Li4PdCdPb2 (R3m)

This crystal was derived from Li4PdCdIn2 (R3m; itself made from Li2AgSn by substitution) by replacing In by Pb.

We optimised the atoms and lattice with plane-wave PBE in VASP, keeping the symmetry. For comparison we relaxed it with the machine-learned potential PET-OMAD-S.

Computing times, on virtual CPUs of a shared server
Method | k-points | One run
PBE (VASP) | 9×9×9 | 2.9 min on 2 CPUs
LAK (VASP) | 9×9×9 | 11 min on 4 CPUs
PET-OMAD-S | n/a | under 1 s on 1 CPU
One run is the wall time to compute the 8-atom cell from scratch, at fixed geometry with those k-points, plus any analysis of its bands, orbitals and charges, which differs between methods.

The density of states is a broadened average over interpolated bands, and can be 20% or more from the value at the Fermi level itself.

The crystal is trigonal (R3m). Its primitive cell in POSCAR format:
Li4PdCdPb2
1.0
2.3787 4.12 0
2.3787 -4.12 0
-2.3787 -1.3733 -7.8489
Li Pd Cd Pb
4 1 1 2
Direct
0.2495 0.1247 0.3742
0.4889 0.7444 0.2333
0.253 0.6265 0.8795
0.5129 0.2565 0.7694
0.7444 0.3722 0.1165
0.7547 0.8774 0.6321
0.0106 0.0053 0.016
0.986 0.493 0.479

Method | Formation energy (eV/atom) | Volume per atom (Å³) | Bulk modulus (GPa) | Density of states at E_F (states/eV per atom)
PBE | −0.352 | 19.23 | n/a | 0.29
PET-OMAD-S | −0.364 | 18.23 | 46 | n/a

It has no band gap in PBE, and the states at the Fermi level are mainly Pb p and Pd d.

At 0 K, PET-OMAD-S finds a vibration that is very soft or unstable.